Crystal record: Ba2Sr2Hg3Ga (Pmm2)

Ba2Sr2Hg3Ga was built from Sr4Zn3Ga (Pmm2) by replacing Zn by Hg, then making a 1 + 1 superlattice of Sr and Ba (100) planes (on the ordered crystal's own axes).

How was it computed?
We optimised the atoms and lattice with plane-wave r2SCAN in our DFT code, keeping the symmetry. For comparison we relaxed it with the hybrid HSE06 (our DFT code), PBEsol (our DFT code) and the machine-learned potential PET-OMat-S.

Computing times, on virtual CPUs of a shared AMD EPYC server
Method | k-points | One run
r2SCAN (our DFT code) | 9×8×3 | 3.2 min on 1 CPU
r2SCAN (VASP) | 9×8×3 | not given
PBEsol (our DFT code) | 9×8×3 | 2 min on 1 CPU
rMS-RPBEl (VASP) | 9×8×3 | not given
r2SCAN+D3(BJ)-ATM (our DFT code) | 9×8×3 | 1.7 min on 1 CPU
HSE06 (our DFT code) | 9×8×3 | 2.1 min on 8 CPUs
HSE03 (our DFT code) | 9×8×3 | 1.9 min on 8 CPUs
PET-OMat-S | n/a | under 1 s on 1 CPU
One run is the wall time to compute the 8-atom cell from scratch, at fixed geometry with those k-points, plus any analysis of its bands, orbitals and charges, which differs between methods.

HSE06 tends to make a metal's bands too wide and its moments too large, so a GGA is often nearer to measurement. The density of states is a broadened average over interpolated bands, and can be 20% or more from the value at the Fermi level itself. The k-mesh alone can make changes of about 3% in the density of states, so its trend here is hardly resolved.

What does the calculation predict?
Formation energy (eV/atom): r2SCAN gives −0.504, HSE06 gives −0.463, PBEsol gives −0.484, PET-OMat-S gives −0.437
Volume per atom (Å³): r2SCAN gives 35.00, HSE06 gives 35.95, PBEsol gives 33.34, PET-OMat-S gives 36.25
Bulk modulus (GPa): PET-OMat-S gives 22
Density of states within 0.4 eV of E_F (states/eV per atom): r2SCAN gives 0.80, HSE06 gives 0.72, PBEsol gives 0.82

It has no band gap in r2SCAN. It has none in HSE06 or HSE03 either.

What is known of its stability?
At 0 K, PET-OMat-S finds a vibration that is very soft or unstable.

Where are the atoms?
The crystal is orthorhombic (Pmm2). Its primitive cell in extended XYZ format, in Å:
8
Lattice="0 0 -4.4057 0 -5.1391 0 -12.3669 0 0" pbc="T T T"
Hg -3.549 0 0
Hg -9.713 0 -2.203
Hg -5.304 -2.57 0
Ga -11.52 -2.57 -2.203
Ba -0.063 0 0
Ba -8.822 -2.57 0
Sr -6.071 0 -2.203
Sr -2.754 -2.57 -2.203